Monoclinic PdCu4 from first principles

The starting structure is a calculated one from the Alexandria database (agm003297288).

Structure relaxed by r2SCAN in our DFT code. Relaxed separately: PBEsol (our DFT code) and the machine-learned potential PET-OMat-S.

Computing times, on virtual CPUs of a shared AMD EPYC server
Method | k-points | One run
r2SCAN (our DFT code) | 11×11×9 | 1.8 min on 1 CPU
r2SCAN (VASP) | 11×11×9 | not given
PBEsol (our DFT code) | 11×11×9 | 64 s on 1 CPU
mBEEF (VASP) | 11×11×9 | not given
r2SCAN+rVV10 (our DFT code) | 11×11×9 | 55 s on 1 CPU
HSE06 (our DFT code) | 10×10×9 | 49 s on 8 CPUs
PET-OMat-S | n/a | under 1 s on 1 CPU
One run is the wall time to compute the 5-atom cell from scratch, at fixed geometry with those k-points, plus any analysis of its bands, orbitals and charges, which differs between methods.

To within 0.02 Å, the relaxed crystal has the higher symmetry I4/m. In a test of crystals so near a higher symmetry, about one in twenty had stopped over 1 meV per atom short of its minimum. The density of states is a broadened average over interpolated bands, and can be 20% or more from the value at the Fermi level itself.

The crystal is monoclinic (C2/m). Its primitive cell in POSCAR format:
PdCu4
1.0
2.8849 2.8892 1.8342
2.8849 2.8892 -1.8342
-5.763 -0.0068 0
Cu Pd
4 1
Direct
0.1959 0.1959 0.7918
0.8041 0.8041 0.2082
0.5958 0.5958 0.3999
0.4042 0.4042 0.6001
0 0 0

Property | r2SCAN | PBEsol | PET-OMat-S
Formation energy (eV/atom) | −0.071 | −0.064 | −0.076
Volume per atom (Å³) | 12.20 | 12.03 | 12.58
Bulk modulus (GPa) | n/a | 176 | 149
Density of states at E_F (states/eV per atom) | 0.30 | 0.32 | n/a
Shear modulus (GPa) | n/a | 55 | 47
Debye temperature from elasticity (K) | n/a | 344 | 320
Highest phonon at Γ (cm⁻¹) | n/a | 233 | 218

It has no band gap in r2SCAN. It has none in HSE06 either.

At 0 K, PBEsol finds no imaginary vibration at the zone centre.